Relaxed structures: NiTe

Biaxial strain was applied to a sheet of NiTe in its plane. Positive strain is tensile. Only the atoms relaxed in the strained cells.

A sheet of NiTe, relaxed in PBE (VASP):
4
Lattice="3.8828 0 0 -1.9414 3.3626 0 0 0 16.6912" pbc="T T F"
Te 0 2.242 6.521
Ni 0 0 7.643
Ni 0 2.242 9.048
Te 0 0 10.17

A sheet of NiTe, relaxed in r2SCAN (GPAW):
4
Lattice="3.837 0 0 -1.9185 3.3229 0 0 0 16.6912" pbc="T T F"
Te 0 2.215 6.536
Ni 0 0 7.649
Ni 0 2.215 9.042
Te 0 0 10.155

A sheet of NiTe, +1.2% biaxial strain in its plane, relaxed in PBE (VASP):
4
Lattice="3.9302 0 0 -1.9651 3.4036 0 0 0 16.6912" pbc="T T F"
Te 0 2.269 6.55
Ni 0 0 7.63
Ni 0 2.269 9.061
Te 0 0 10.141

A sheet of NiTe, +1.2% biaxial strain in its plane, relaxed in r2SCAN (GPAW):
4
Lattice="3.8839 0 0 -1.9419 3.3635 0 0 0 16.6912" pbc="T T F"
Te 0 2.242 6.567
Ni 0 0 7.637
Ni 0 2.242 9.054
Te 0 0 10.124

A sheet of NiTe, +2.4% biaxial strain in its plane, relaxed in PBE (VASP):
4
Lattice="3.9768 0 0 -1.9884 3.444 0 0 0 16.6912" pbc="T T F"
Te 0 2.296 6.579
Ni 0 0 7.616
Ni 0 2.296 9.075
Te 0 0 10.112

A sheet of NiTe, +2.4% biaxial strain in its plane, relaxed in r2SCAN (GPAW):
4
Lattice="3.9299 0 0 -1.965 3.4034 0 0 0 16.6912" pbc="T T F"
Te 0 2.269 6.597
Ni 0 0 7.623
Ni 0 2.269 9.068
Te 0 0 10.094

A sheet of NiTe, +3.6% biaxial strain in its plane, relaxed in PBE (VASP):
4
Lattice="4.0234 0 0 -2.0117 3.4844 0 0 0 16.6912" pbc="T T F"
Te 0 2.323 6.608
Ni 0 0 7.6
Ni 0 2.323 9.091
Te 0 0 10.083

A sheet of NiTe, +3.6% biaxial strain in its plane, relaxed in r2SCAN (GPAW):
4
Lattice="3.976 0 0 -1.988 3.4433 0 0 0 16.6912" pbc="T T F"
Te 0 2.296 6.626
Ni 0 0 7.608
Ni 0 2.296 9.083
Te 0 0 10.066
